Computed properties of Ta2WC3 (Cmcm)

The starting structure is that of TaC (Fm-3m), with 1/3 of the Ta replaced by W in one ordered arrangement.

How was it computed?
PBEsol: plane-wave DFT, gave the structure
PET-OMat-S: machine-learned potential, relaxed for itself

Computing times, on virtual CPUs of a shared Intel Xeon (Granite Rapids) server
Method | k-points | One run
PBEsol | 7×7×7 | 86 s on 1 CPU
r2SCAN+D3(BJ) | 7×7×7 | 4.1 min on 2 CPUs
PET-OMat-S | n/a | under 1 s on 1 CPU
One run is the wall time to compute the 12-atom cell from scratch, at fixed geometry with those k-points, plus any analysis of its bands, orbitals and charges, which differs between methods.

The density of states is a broadened average over interpolated bands, and can be 20% or more from the value at the Fermi level itself. The formation energy's elemental references include diamond-cubic C.

Where are the atoms?
The crystal is orthorhombic (Cmcm). Its primitive cell in POSCAR format:
Ta2WC3
1.0
2.2007 -6.6258 0
2.2007 6.6258 0
0 0 4.4008
C Ta W
6 4 2
Direct
0.0832 0.9168 0.25
0.9168 0.0832 0.75
0.7505 0.2495 0.25
0.5823 0.4177 0.75
0.4177 0.5823 0.25
0.2495 0.7505 0.75
0.7507 0.2493 0.75
0.2493 0.7507 0.25
0.0826 0.9174 0.75
0.9174 0.0826 0.25
0.5851 0.4149 0.25
0.4149 0.5851 0.75

What does the calculation predict?
Property | PBEsol | PET-OMat-S
Formation energy (eV/atom) | −0.392 | −0.333
Volume per atom (Å³) | 10.70 | 10.98
Bulk modulus (GPa) | 360 | 324
Density of states within 0.4 eV of E_F (states/eV per atom) | 0.38 | n/a
Shear modulus (GPa) | 233 | 183
Highest phonon at Γ (cm⁻¹) | 665 | 645

It has no band gap in PBEsol, and the states at the Fermi level are mainly Ta d and W d.

What is known of its stability?
At 0 K, PBEsol finds no imaginary vibration at the zone centre, though PET-OMat-S finds a vibration that is very soft or unstable.